Relaxed structures: Ti2GaC

In Ti2GaC, one Ga atom in 8 was replaced by V, W or Ir. All runs used one cell of 32 atoms, in which the atoms and the lattice relaxed.

V substituting for Ga in Ti2GaC (P63/mmc), 1 in 8, spin-polarized, relaxed in r2SCAN:
{"group": "P-6m2", "cell": {"a": 6.113, "c": 13.443}, "sites": [["C", "2h", "1/3", "2/3", 0.2521], ["C", "6n", 0.3334, 0.1667, 0.2516], ["Ga", "1f", "2/3", "1/3", 0.5], ["Ga", "3j", 0.0068, 0.5034, 0], ["Ga", "3k", 0.1666, 0.3332, 0.5], ["Ti", "2g", 0, 0, 0.3373], ["Ti", "2i", "2/3", "1/3", 0.1632], ["Ti", "6n", 0.1665, 0.3329, 0.1657], ["Ti", "6n", 0.5005, 0.0011, 0.3364], ["V", "1a", 0, 0, 0]]}

V substituting for Ga in Ti2GaC (P63/mmc), 1 in 8, spin-polarized, relaxed in PBEsol:
{"group": "P-6m2", "cell": {"a": 6.058, "c": 13.345}, "sites": [["C", "2h", "1/3", "2/3", 0.2508], ["C", "6n", 0.3332, 0.1666, 0.2511], ["Ga", "1f", "2/3", "1/3", 0.5], ["Ga", "3j", 0.0054, 0.5027, 0], ["Ga", "3k", 0.1664, 0.3328, 0.5], ["Ti", "2g", 0, 0, 0.3369], ["Ti", "2i", "2/3", "1/3", 0.1625], ["Ti", "6n", 0.166, 0.3319, 0.1644], ["Ti", "6n", 0.5002, 0.0004, 0.3358], ["V", "1a", 0, 0, 0]]}

W substituting for Ga in Ti2GaC (P63/mmc), 1 in 8, relaxed in r2SCAN:
{"group": "P-6m2", "cell": {"a": 6.105, "c": 13.383}, "sites": [["C", "2h", "1/3", "2/3", 0.2513], ["C", "6n", 0.3335, 0.1667, 0.2513], ["Ga", "1f", "2/3", "1/3", 0.5], ["Ga", "3j", 0.0039, 0.5019, 0], ["Ga", "3k", 0.1668, 0.3336, 0.5], ["Ti", "2g", 0, 0, 0.3373], ["Ti", "2i", "2/3", "1/3", 0.1623], ["Ti", "6n", 0.1654, 0.3308, 0.1631], ["Ti", "6n", 0.5, 0, 0.3361], ["W", "1a", 0, 0, 0]]}

W substituting for Ga in Ti2GaC (P63/mmc), 1 in 8, relaxed in PBEsol:
{"group": "P-6m2", "cell": {"a": 6.056, "c": 13.313}, "sites": [["C", "2h", "1/3", "2/3", 0.2505], ["C", "6n", 0.3332, 0.1666, 0.251], ["Ga", "1f", "2/3", "1/3", 0.5], ["Ga", "3j", 0.0018, 0.5009, 0], ["Ga", "3k", 0.1667, 0.3333, 0.5], ["Ti", "2g", 0, 0, 0.337], ["Ti", "2i", "2/3", "1/3", 0.1625], ["Ti", "6n", 0.0001, 0.5001, 0.3357], ["Ti", "6n", 0.1654, 0.3308, 0.1626], ["W", "1a", 0, 0, 0]]}

Ir substituting for Ga in Ti2GaC (P63/mmc), 1 in 8, relaxed in r2SCAN:
{"group": "P-6m2", "cell": {"a": 6.118, "c": 13.3}, "sites": [["C", "2h", "1/3", "2/3", 0.2478], ["C", "6n", 0.3319, 0.1659, 0.2497], ["Ga", "1f", "2/3", "1/3", 0.5], ["Ga", "3j", 0.5096, 0.0191, 0], ["Ga", "3k", 0.1678, 0.3357, 0.5], ["Ir", "1a", 0, 0, 0], ["Ti", "2g", 0, 0, 0.3363], ["Ti", "2i", "2/3", "1/3", 0.1647], ["Ti", "6n", 0.001, 0.5005, 0.335], ["Ti", "6n", 0.1645, 0.329, 0.1599]]}

Ir substituting for Ga in Ti2GaC (P63/mmc), 1 in 8, relaxed in PBEsol:
{"group": "P-6m2", "cell": {"a": 6.069, "c": 13.244}, "sites": [["C", "2h", "1/3", "2/3", 0.2478], ["C", "6n", 0.3319, 0.1659, 0.2495], ["Ga", "1f", "2/3", "1/3", 0.5], ["Ga", "3j", 0.5081, 0.0162, 0], ["Ga", "3k", 0.1674, 0.3348, 0.5], ["Ir", "1a", 0, 0, 0], ["Ti", "2g", 0, 0, 0.336], ["Ti", "2i", "2/3", "1/3", 0.1645], ["Ti", "6n", 0.0009, 0.5004, 0.3348], ["Ti", "6n", 0.1648, 0.3296, 0.1603]]}
